Crystal record: IrBiO4 (C2/c)

The starting structure is a calculated one from the Open Quantum Materials Database.

How was it computed?
We optimised the atoms and lattice with plane-wave r2SCAN in VASP, keeping the symmetry. For comparison we relaxed it with PBEsol (VASP), the machine-learned potential MACE-MPA-0 and BEEF-vdW (VASP).

Computing times, on virtual CPUs of a shared Intel Xeon server
Method | k-points | One run
r2SCAN (VASP) | 7×7×6 | not given
r2SCAN (GPAW) | 7×7×6 | 12 min on 8 CPUs
PBEsol (VASP) | 7×7×6 | not given
BEEF-vdW (VASP) | 7×7×6 | not given
MS2 (VASP) | 7×7×6 | not given
MACE-MPA-0 | n/a | under 1 s on 1 CPU
One run is the wall time to compute the 12-atom cell from scratch, at fixed geometry with those k-points, plus any analysis of its bands, orbitals and charges, which differs between methods.

BEEF-vdW is a GGA with nonlocal correlation for dispersion forces, fitted with surface chemistry in mind. The density of states is a broadened average over interpolated bands, and can be 20% or more from the value at the Fermi level itself.

What does the calculation predict?
Property | r2SCAN | PBEsol | MACE-MPA-0 | BEEF-vdW
Formation energy (eV/atom) | −1.035 | −1.028 | −1.111 | −0.943
Volume per atom (Å³) | 12.39 | 12.13 | 12.93 | 12.92
Bulk modulus (GPa) | n/a | n/a | 73 | n/a
Density of states within 0.4 eV of E_F (states/eV per atom) | 0.55 | 0.57 | n/a | 0.62

It has no band gap in r2SCAN, and the states at the Fermi level are mainly Ir d and O p. The hybrid HSE06 in the program VASP has no result, as it failed a test of convergence.

What is known of its stability?
At 0 K, MACE-MPA-0 finds no imaginary vibration in a supercell of 24 atoms.

Where are the atoms?
The crystal is monoclinic (C2/c). Its primitive cell in POSCAR format:
IrBiO4
1.0
6.0098 -2.4201 0.0114
6.0098 2.4201 0.0114
-1.5269 0 5.1079
O Ir Bi
8 2 2
Direct
0.6911 0.499 0.4652
0.3089 0.501 0.5348
0.501 0.3089 0.0348
0.499 0.6911 0.9652
0.1314 0.2482 0.1657
0.8686 0.7518 0.8343
0.7518 0.8686 0.3343
0.2482 0.1314 0.6657
0 0.5 0.5
0.5 0 0
0.7467 0.2533 0.75
0.2533 0.7467 0.25